Cubic Ir2CuSn from first principles

This crystal was modelled from Rh2CuAl (Fm-3m) by replacing Rh by Ir, then replacing Al by Sn.

How was it computed?
Structure relaxed by r2SCAN in our DFT code. Relaxed separately: the hybrid HSE06 (our DFT code), PBEsol (our DFT code) and the machine-learned potential PET-OMat-S.

Computing times, on virtual CPUs of a shared AMD EPYC server
Method | k-points | One run
r2SCAN (our DFT code) | 11×11×11 | 25 s on 1 CPU
r2SCAN (VASP) | 11×11×11 | not given
PBEsol (our DFT code) | 11×11×11 | 20 s on 1 CPU
MS0 (VASP) | 11×11×11 | not given
r2SCAN+D3(BJ) (our DFT code) | 11×11×11 | 15 s on 1 CPU
HSE06 (our DFT code) | 9×9×9 | 62 s on 4 CPUs
PET-OMat-S | n/a | under 1 s on 1 CPU
One run is the wall time to compute the 4-atom cell from scratch, at fixed geometry with those k-points, plus any analysis of its bands, orbitals and charges, which differs between methods.

The Fermi velocity is from interpolated bands, which at times puts it 10 to 20% too low. HSE06 tends to make a metal's bands too wide and its moments too large, so a GGA is often nearer to measurement. The density of states is a broadened average over interpolated bands, and can be 20% or more from the value at the Fermi level itself.

Where are the atoms?
The crystal is cubic (Fm-3m). Its primitive cell in POSCAR format:
Ir2CuSn
1.0
0 3.0972 3.0972
3.0972 0 3.0972
3.0972 3.0972 0
Sn Cu Ir
1 1 2
Direct
0.5 0.5 0.5
0 0 0
0.25 0.25 0.25
0.75 0.75 0.75

What does the calculation predict?
Property | r2SCAN | HSE06 | PBEsol | PET-OMat-S
Formation energy (eV/atom) | −0.028 | −0.149 | −0.005 | −0.010
Volume per atom (Å³) | 14.86 | 14.77 | 14.70 | 15.24
Bulk modulus (GPa) | n/a | 236 | 237 | 204
Density of states at E_F (states/eV per atom) | 0.32 | 0.23 | 0.34 | n/a
Shear modulus (GPa) | n/a | 88 | 73 | 70
Debye temperature from elasticity (K) | n/a | 319 | 292 | 287
Highest phonon at Γ (cm⁻¹) | 200 | 203 | 202 | 192
Mean Fermi velocity (10⁵ m/s) | 7.3 | 10.0 | 6.7 | n/a

It has no band gap in r2SCAN, and the states at the Fermi level are mainly Ir d. It has none in HSE06 either.

What is known of its stability?
At 0 K, r2SCAN finds no imaginary vibration at the zone centre.